Relaxed structures: YInSe3

Sheets with different numbers of (0001) layers were taken from layered YInSe3, stacked as in the bulk. Indices refer to the conventional cell of the ordered crystal (P3m1). Each sheet stands free in vacuum, and its atoms and in-plane lattice relaxed.

A sheet of YInSe3 (P3m1), 1 layer, relaxed in r2SCAN+D3(BJ):
5
Lattice="4.1404 0 0 -2.0702 3.5857 0 0 0 19.8556" pbc="T T F"
Se 0 0 6.54
In 2.07 1.195 7.712
Se 2.07 1.195 10.208
Y 0 0 11.946
Se 0 2.39 13.301

A sheet of YInSe3 (P3m1), 1 layer, relaxed in rVV10:
5
Lattice="4.1928 0 0 -2.0964 3.6311 0 0 0 19.8556" pbc="T T F"
Se 0 0 6.467
In 2.096 1.21 7.685
Se 2.096 1.21 10.235
Y 0 0 11.974
Se 0 2.421 13.345

A sheet of YInSe3 (P3m1), 2 layers, relaxed in r2SCAN+D3(BJ):
10
Lattice="4.1455 0 0 -2.0728 3.5901 0 0 0 29.5092" pbc="T T F"
Se 0 0 6.467
In 2.073 1.197 7.618
Se 2.073 1.197 10.125
Y 0 0 11.844
Se 0 2.393 13.206
Se 0 0 16.298
In 2.073 1.197 17.446
Se 2.073 1.197 19.954
Y 0 0 21.68
Se 0 2.393 23.043

A sheet of YInSe3 (P3m1), 2 layers, relaxed in rVV10:
10
Lattice="4.2027 0 0 -2.1013 3.6396 0 0 0 29.5092" pbc="T T F"
Se 0 0 6.416
In 2.101 1.213 7.608
Se 2.101 1.213 10.173
Y 0 0 11.889
Se 0 2.426 13.269
Se 0 0 16.205
In 2.101 1.213 17.399
Se 2.101 1.213 19.964
Y 0 0 21.689
Se 0 2.426 23.068

A sheet of YInSe3 (P3m1), 3 layers, relaxed in r2SCAN+D3(BJ):
15
Lattice="4.1463 0 0 -2.0732 3.5908 0 0 0 39.1629" pbc="T T F"
Se 0 0 6.434
In 2.073 1.197 7.575
Se 2.073 1.197 10.091
Y 0 0 11.799
Se 0 2.394 13.172
Se 0 0 16.223
In 2.073 1.197 17.359
Se 2.073 1.197 19.873
Y 0 0 21.579
Se 0 2.394 22.953
Se 0 0 25.991
In 2.073 1.197 27.128
Se 2.073 1.197 29.645
Y 0 0 31.364
Se 0 2.394 32.736

A sheet of YInSe3 (P3m1), 3 layers, relaxed in rVV10:
15
Lattice="4.2049 0 0 -2.1024 3.6415 0 0 0 39.1629" pbc="T T F"
Se 0 0 6.394
In 2.102 1.214 7.574
Se 2.102 1.214 10.148
Y 0 0 11.853
Se 0 2.428 13.246
Se 0 0 16.146
In 2.102 1.214 17.327
Se 2.102 1.214 19.901
Y 0 0 21.604
Se 0 2.428 22.998
Se 0 0 25.89
In 2.102 1.214 27.072
Se 2.102 1.214 29.649
Y 0 0 31.367
Se 0 2.428 32.754
